Crystal record: ScBi3Sb2Se9 (P3m1)

This crystal was modelled from ScBi3Sb2Te9 (P3m1; itself made from Bi2Te3 by substitution) by replacing Te by Se.

The geometry is from HSE06+D3 (VASP, 450 eV cutoff) under symmetry constraints. Values from r2SCAN+D3(BJ) (VASP) and the machine-learned potential MACE-MPA-0+D3(BJ) follow a separate relaxation.

Computing times, on virtual CPUs of a shared Intel Xeon server
Method | k-points | One run
HSE06+D3 (VASP) | 4×4×1 | 16 min on 16 CPUs
r2SCAN+D3(BJ) (VASP) | 8×8×1 | 5.9 min on 2 CPUs
r2SCAN (VASP) | 8×8×1 | 30 min on 2 CPUs
PBE0 (VASP) | 4×4×1 | 8 min on 16 CPUs
MACE-MPA-0+D3(BJ) | n/a | under 1 s on 1 CPU
One run is the wall time to compute the 15-atom cell from scratch, at fixed geometry with those k-points, plus any analysis of its bands, orbitals and charges, which differs between methods. Semilocal runs correct the energies, forces and stresses of HSE06+D3 (VASP) for a coarse k-mesh, and a single run's time leaves them out.

Spin-orbit coupling is left out of the properties listed below, though the crystal holds Bi and Sb. HSE06+D3 (VASP): In tests on layered crystals, this functional mostly had a layer's own lattice within 1%, but put the layers 2 to 3% too far apart. The HSE06+D3 k-mesh is coarse, which can put its gap about 0.05 eV off.

Property | HSE06+D3 | r2SCAN+D3(BJ) | MACE-MPA-0+D3(BJ)
Band gap (eV) | 0.68 | 0.45 | n/a
Formation energy (eV/atom) | n/a | −0.622 | −0.600
Volume per atom (Å³) | 27.69 | 27.54 | 26.76
Bulk modulus (GPa) | n/a | n/a | 38

In HSE06+D3 the gap is direct. PBE0 typically makes a semiconductor's gap 0.5 eV too wide. The hybrid PBE0 in the program VASP disagrees on the band gap, giving 1.22 eV. VdW-DF2 in the program VASP disagrees on the volume per atom, giving 31.24 Å³.

At 0 K, MACE-MPA-0+D3(BJ) finds no imaginary vibration in a supercell of 60 atoms.

Trigonal, P3m1 (No. 156), with a = 4.043 Å, c = 29.336 Å
Sc 1c (2/3, 1/3, 0.9369)
Sb 1a (0, 0, 0.3952), 1b (1/3, 2/3, 0.2689)
Se 1a (0, 0, 0.7877), 1a (0, 0, 0.9944), 1a (0, 0, 0.2172), 1c (2/3, 1/3, 0.1166), 1c (2/3, 1/3, 0.3316), 1c (2/3, 1/3, 0.5459), 1b (1/3, 2/3, 0.4467), 1b (1/3, 2/3, 0.6664), 1b (1/3, 2/3, 0.8948)
Bi 1a (0, 0, 0.6002), 1c (2/3, 1/3, 0.7340), 1b (1/3, 2/3, 0.0634)